Relaxed structures: WMoS3Se

In WMoS3Se, one Mo atom in 4 was replaced by Sb, Ta or Re. All runs used one cell of 24 atoms, in which the atoms and the lattice relaxed.

WMoS3Se (P-1), relaxed in r2SCAN+D3(BJ) (our DFT code):
{"group": "P-1", "cell": {"a": 3.2, "b": 5.541, "c": 12.983, "alpha": 78.05, "beta": 82.92, "gamma": 90.0}, "sites": [["Mo", "2i", 0.3779, 0.047, 0.2442], ["S", "2i", 0.0614, 0.7249, 0.8772], ["S", "2i", 0.3168, 0.655, 0.3664], ["S", "2i", 0.4398, 0.7745, 0.1205], ["Se", "2i", 0.1897, 0.8496, 0.6206], ["W", "2i", 0.1218, 0.4494, 0.7563]]}

WMoS3Se (started in P-1), relaxed in rVV10 (our DFT code) (doubtful: it relaxed to a cell whose proportions differ from the given one's by over 8%):
{"group": "C2/m", "cell": {"a": 25.945, "b": 3.248, "c": 5.624, "beta": 101.99}, "sites": [["Mo", "4i", 0.1219, 0.5, 0.952], ["S", "4i", 0.0595, 0.5, 0.2247], ["S", "4i", 0.0608, 0, 0.7241], ["S", "4i", 0.1835, 0.5, 0.3436], ["Se", "4i", 0.1904, 0, 0.8485], ["W", "4i", 0.1217, 0, 0.4482]]}

WMoS3Se (P-1), relaxed in optPBE-vdW (VASP):
{"group": "P-1", "cell": {"a": 3.236, "b": 5.604, "c": 13.351, "alpha": 101.58, "beta": 96.96, "gamma": 90.0}, "sites": [["Mo", "2i", 0.3781, 0.0469, 0.756], ["S", "2i", 0.0625, 0.7269, 0.125], ["S", "2i", 0.3181, 0.6572, 0.636], ["S", "2i", 0.4388, 0.7728, 0.8775], ["Se", "2i", 0.1886, 0.8479, 0.3774], ["W", "2i", 0.1217, 0.4492, 0.2435]]}

WMoS3Se (P-1), relaxed in HSE06+D3(BJ) (our DFT code):
{"group": "P-1", "cell": {"a": 3.145, "b": 5.446, "c": 12.491, "alpha": 102.22, "beta": 97.21, "gamma": 90.0}, "sites": [["Mo", "2i", 0.3778, 0.046, 0.7553], ["S", "2i", 0.0593, 0.7242, 0.1185], ["S", "2i", 0.3142, 0.652, 0.6277], ["S", "2i", 0.4419, 0.7767, 0.8839], ["Se", "2i", 0.1921, 0.8535, 0.3848], ["W", "2i", 0.122, 0.4504, 0.2442]]}

WMoS3Se (P-1), relaxed in rev-vdW-DF2 (CP2K):
{"group": "P-1", "cell": {"a": 3.214, "b": 5.565, "c": 13.05, "alpha": 101.76, "beta": 97.07, "gamma": 90.0}, "sites": [["Mo", "2i", 0.3785, 0.0487, 0.7569], ["S", "2i", 0.0604, 0.7227, 0.1209], ["S", "2i", 0.3171, 0.6566, 0.634], ["S", "2i", 0.4407, 0.7751, 0.8813], ["Se", "2i", 0.1899, 0.8468, 0.38], ["W", "2i", 0.1212, 0.4473, 0.2426]]}

Sb substituting for Mo in WMoS3Se (P-1), 1 in 4, spin-polarized, relaxed in r2SCAN+D3(BJ) (our DFT code):
24
Lattice="-1.1356 3.2785 5.5772 1.1354 3.2785 -5.5772 -12.7514 1.6393 0.2249" pbc="T T T"
S -0.735 3.365 -3.948
S -7.345 3.279 -3.507
W -9.022 4.918 -2.901
W -2.6 3.309 -2.453
S -4.296 4.918 -1.943
S -1.3 1.639 -1.251
S -10.864 4.918 -1.337
S -1.218 4.918 -1.32
Se -7.754 1.639 -0.702
Se -7.754 4.917 -0.701
Mo -9.588 3.278 -0.087
Mo -9.586 6.557 -0.087
Mo -3.168 1.639 0.304
Sb -3.131 4.918 0.301
Se -5.043 3.197 0.974
Se -5.044 6.639 0.974
S -11.469 3.278 1.461
S -11.468 6.557 1.461
S -1.871 3.193 1.629
S -8.481 3.278 2.069
W -10.158 4.917 2.675
W -3.735 3.248 3.125
S -5.392 4.918 3.725
S -11.999 4.917 4.239

Sb substituting for Mo in WMoS3Se (P-1), 1 in 4, spin-polarized, relaxed in rVV10 (our DFT code) (doubtful: it relaxed to a cell whose proportions differ from the given one's by over 8%):
24
Lattice="-1.1499 3.3345 5.6711 1.1498 3.3347 -5.6712 -12.8237 1.6672 0.2467" pbc="T T T"
S -0.713 3.442 -3.993
S -7.372 3.335 -3.563
W -9.071 5.003 -2.946
W -2.609 3.367 -2.484
S -4.331 5.001 -1.977
S -10.934 5.003 -1.352
S -1.292 1.666 -1.263
S -1.197 5.001 -1.348
Se -7.776 1.668 -0.711
Se -7.775 5.003 -0.708
Mo -9.643 3.335 -0.083
Mo -9.643 6.67 -0.083
Mo -3.187 1.667 0.325
Sb -3.14 5.002 0.329
Se -5.104 3.241 1.008
Se -5.105 6.762 1.007
S -11.551 3.334 1.492
S -11.552 6.671 1.492
S -1.863 3.226 1.678
S -8.522 3.336 2.108
W -10.222 5.002 2.723
W -3.759 3.3 3.187
S -5.44 5.001 3.802
S -12.084 5.002 4.319

Sb substituting for Mo in WMoS3Se (P-1), 1 in 4, spin-polarized, relaxed in optPBE-vdW (VASP):
24
Lattice="-1.1452 3.3217 5.6499 1.1453 3.3215 -5.6498 -13.0992 1.6605 0.1793" pbc="T T T"
Se -4.02 3.415 -4.666
S -0.791 3.425 -4
S -7.587 3.322 -3.598
W -9.28 4.983 -2.982
W -2.679 3.354 -2.493
S -4.393 4.981 -1.985
S -11.138 4.984 -1.394
S -1.273 4.981 -1.359
S -1.365 1.66 -1.276
Se -7.991 1.662 -0.754
Se -7.99 4.983 -0.752
Mo -9.851 3.322 -0.13
Mo -9.85 6.644 -0.129
Mo -3.254 1.66 0.303
Sb -3.214 4.982 0.308
Se -5.165 3.226 0.984
S -11.752 3.322 1.439
S -11.752 6.645 1.439
S -1.936 3.216 1.65
S -8.732 3.322 2.051
W -10.426 4.983 2.666
W -3.824 3.287 3.157
S -5.499 4.981 3.769
S -12.283 4.983 4.255

Ta substituting for Mo in WMoS3Se (P-1), 1 in 4, relaxed in r2SCAN+D3(BJ) (our DFT code):
24
Lattice="-1.113 3.2267 5.4769 1.1129 3.2267 -5.4769 -12.7326 1.6134 0.1743" pbc="T T T"
S -0.739 3.246 -3.934
S -7.338 3.227 -3.477
W -9.027 4.84 -2.887
W -2.592 3.228 -2.414
S -4.286 4.84 -1.844
S -10.878 4.841 -1.358
S -1.276 1.613 -1.215
S -1.255 4.84 -1.23
Se -7.733 1.614 -0.717
Se -7.733 4.84 -0.717
Mo -9.583 3.227 -0.128
Mo -9.581 6.454 -0.127
Mo -3.149 1.613 0.298
Ta -3.142 4.84 0.304
Se -5.013 3.21 0.899
Se -5.013 6.47 0.899
S -11.468 3.227 1.386
S -11.466 6.454 1.386
S -1.851 3.208 1.543
S -8.452 3.227 1.999
W -10.14 4.84 2.589
W -3.704 3.225 3.063
S -5.384 4.84 3.654
S -11.991 4.839 4.119

Ta substituting for Mo in WMoS3Se (P-1), 1 in 4, relaxed in rVV10 (our DFT code) (doubtful: it relaxed to a cell whose proportions differ from the given one's by over 8%):
24
Lattice="-1.1228 3.2744 5.5582 1.1228 3.2744 -5.5582 -12.8486 1.637 0.176" pbc="T T T"
S -0.737 3.293 -3.99
S -7.397 3.274 -3.535
W -9.111 4.912 -2.936
W -2.614 3.275 -2.445
S -4.333 4.911 -1.864
S -10.985 4.913 -1.382
S -1.275 1.637 -1.23
S -1.255 4.911 -1.245
Se -7.785 1.638 -0.733
Se -7.785 4.911 -0.733
Mo -9.671 3.274 -0.134
Mo -9.669 6.549 -0.134
Mo -3.177 1.637 0.306
Ta -3.168 4.911 0.313
Se -5.076 3.258 0.916
Se -5.076 6.565 0.916
S -11.584 3.274 1.403
S -11.582 6.549 1.403
S -1.86 3.256 1.568
S -8.52 3.274 2.022
W -10.234 4.911 2.622
W -3.737 3.274 3.113
S -5.442 4.911 3.714
S -12.108 4.911 4.177

Ta substituting for Mo in WMoS3Se (P-1), 1 in 4, relaxed in optPBE-vdW (VASP):
24
Lattice="-1.1215 3.2628 5.5381 1.1214 3.2627 -5.5381 -13.1005 1.6314 0.1212" pbc="T T T"
S -0.803 3.282 -3.99
S -7.595 3.263 -3.562
W -9.303 4.894 -2.965
W -2.675 3.264 -2.451
S -4.389 4.894 -1.874
S -11.172 4.895 -1.416
S -1.32 4.894 -1.254
S -1.341 1.631 -1.239
Se -7.984 1.632 -0.768
Se -7.984 4.894 -0.768
Mo -9.863 3.263 -0.173
Mo -9.861 6.526 -0.172
Mo -3.237 1.631 0.291
Ta -3.229 4.894 0.297
Se -5.131 3.245 0.897
Se -5.131 6.543 0.897
S -11.77 3.263 1.357
S -11.769 6.526 1.357
S -1.924 3.243 1.548
S -8.717 3.263 1.975
W -10.425 4.894 2.573
W -3.796 3.261 3.087
S -5.496 4.894 3.685
S -12.294 4.893 4.122

Ta substituting for Mo in WMoS3Se (P-1), 1 in 4, relaxed in HSE06+D3(BJ) (our DFT code):
24
Lattice="-1.0954 3.173 5.3811 1.0947 3.1727 -5.3811 -12.2643 1.5877 0.2248" pbc="T T T"
S -0.643 3.197 -3.853
S -6.987 3.174 -3.366
W -8.676 4.761 -2.79
W -2.494 3.177 -2.361
S -4.196 4.759 -1.813
S -10.521 4.762 -1.289
S -1.176 1.587 -1.181
S -1.146 4.76 -1.195
Se -7.384 1.588 -0.65
Se -7.385 4.76 -0.649
Mo -9.224 3.174 -0.079
Mo -9.222 6.347 -0.078
Mo -3.04 1.587 0.296
Ta -3.032 4.759 0.3
Se -4.895 3.152 0.884
Se -4.895 6.367 0.884
S -11.1 3.174 1.4
S -11.097 6.347 1.399
S -1.737 3.149 1.529
S -8.082 3.174 2.014
W -9.771 4.76 2.591
W -3.589 3.169 3.02
S -5.268 4.759 3.59
S -11.617 4.759 4.092

Re substituting for Mo in WMoS3Se (P-1), 1 in 4, relaxed in r2SCAN+D3(BJ) (our DFT code):
24
Lattice="-1.1056 3.1923 5.4375 1.1053 3.1918 -5.4373 -12.8668 1.5967 0.1287" pbc="T T T"
S -0.814 3.151 -3.933
S -7.422 3.192 -3.479
W -9.119 4.789 -2.894
W -2.651 3.214 -2.359
S -4.39 4.785 -1.86
S -10.983 4.788 -1.383
S -1.302 1.595 -1.196
S -1.244 4.785 -1.219
Se -7.812 1.597 -0.734
Se -7.815 4.789 -0.736
Mo -9.672 3.192 -0.155
Mo -9.672 6.385 -0.155
Re -3.167 4.795 0.161
Mo -3.191 1.595 0.285
Se -5.022 3.221 0.876
Se -5.028 6.36 0.877
S -11.568 3.193 1.342
S -11.566 6.385 1.341
S -1.923 3.237 1.501
S -8.527 3.193 1.959
W -10.226 4.789 2.545
W -3.757 3.164 3.082
S -5.445 4.786 3.625
S -12.089 4.789 4.055

Re substituting for Mo in WMoS3Se (P-1), 1 in 4, relaxed in rVV10 (our DFT code) (doubtful: it relaxed to a cell whose proportions differ from the given one's by over 8%):
24
Lattice="-1.1164 3.2395 5.5203 1.1165 3.2395 -5.5203 -12.9572 1.6196 0.1382" pbc="T T T"
S -0.804 3.197 -3.987
S -7.462 3.239 -3.535
W -9.185 4.86 -2.94
W -2.665 3.265 -2.384
S -4.434 4.858 -1.881
S -11.073 4.859 -1.403
S -1.293 1.619 -1.206
S -1.229 4.858 -1.233
Se -7.846 1.62 -0.746
Se -7.85 4.859 -0.748
Mo -9.743 3.239 -0.158
Mo -9.743 6.48 -0.159
Re -3.183 4.861 0.168
Mo -3.21 1.619 0.299
Se -5.081 3.265 0.899
Se -5.083 6.454 0.9
S -11.667 3.24 1.363
S -11.664 6.479 1.362
S -1.922 3.283 1.533
S -8.579 3.24 1.986
W -10.303 4.859 2.582
W -3.781 3.212 3.137
S -5.495 4.859 3.691
S -12.189 4.86 4.118

Re substituting for Mo in WMoS3Se (P-1), 1 in 4, relaxed in optPBE-vdW (VASP):
24
Lattice="-1.1134 3.2284 5.5018 1.1133 3.2283 -5.5018 -13.2346 1.6143 0.0741" pbc="T T T"
S -0.883 3.187 -3.99
S -7.677 3.228 -3.57
W -9.393 4.843 -2.977
W -2.738 3.254 -2.393
S -4.501 4.842 -1.894
S -11.274 4.842 -1.444
S -1.371 1.614 -1.217
S -1.306 4.842 -1.247
Se -8.061 1.614 -0.79
Se -8.064 4.843 -0.792
Mo -9.949 3.228 -0.204
Mo -9.949 6.457 -0.205
Re -3.255 4.844 0.151
Mo -3.281 1.614 0.282
Se -5.145 3.254 0.879
Se -5.146 6.432 0.879
S -11.866 3.229 1.31
S -11.864 6.457 1.31
S -1.997 3.271 1.512
S -8.79 3.229 1.932
W -10.507 4.842 2.526
W -3.851 3.202 3.11
S -5.558 4.842 3.664
S -12.388 4.843 4.058

Re substituting for Mo in WMoS3Se (P-1), 1 in 4, relaxed in HSE06+D3(BJ) (our DFT code):
24
Lattice="-1.0899 3.1341 5.3387 1.0878 3.1354 -5.3399 -12.3862 1.5716 0.1845" pbc="T T T"
S -0.702 3.104 -3.844
S -7.061 3.139 -3.365
W -8.76 4.707 -2.795
W -2.545 3.151 -2.316
S -4.294 4.692 -1.828
S -10.62 4.705 -1.314
S -1.197 1.567 -1.153
S -1.132 4.692 -1.179
Se -7.453 1.572 -0.663
Se -7.46 4.706 -0.666
Mo -9.305 3.137 -0.104
Mo -9.307 6.275 -0.106
Re -3.054 4.723 0.168
Mo -3.079 1.564 0.295
Se -4.9 3.165 0.863
Se -4.921 6.255 0.863
S -11.195 3.138 1.355
S -11.192 6.273 1.354
S -1.806 3.181 1.488
S -8.149 3.14 1.975
W -9.852 4.705 2.546
W -3.636 3.099 3.039
S -5.327 4.699 3.565
S -11.711 4.706 4.026

Re substituting for Mo in WMoS3Se (P-1), 1 in 4, relaxed in rev-vdW-DF2 (CP2K):
24
Lattice="-1.1029 3.202 5.4564 1.1033 3.2021 -5.4564 -12.9366 1.6004 0.1093" pbc="T T T"
S -0.805 3.155 -3.94
S -7.467 3.202 -3.51
W -9.182 4.804 -2.93
W -2.659 3.226 -2.361
S -4.42 4.802 -1.866
S -11.066 4.803 -1.418
S -1.289 1.6 -1.196
S -1.229 4.802 -1.219
Se -7.839 1.601 -0.762
Se -7.843 4.803 -0.764
Mo -9.734 3.202 -0.179
Mo -9.734 6.405 -0.18
Re -3.171 4.803 0.164
Mo -3.199 1.6 0.294
Se -5.067 3.229 0.885
Se -5.067 6.376 0.884
S -11.65 3.203 1.325
S -11.647 6.404 1.324
S -1.908 3.248 1.516
S -8.57 3.203 1.946
W -10.287 4.803 2.528
W -3.762 3.176 3.096
S -5.469 4.802 3.638
S -12.169 4.804 4.038
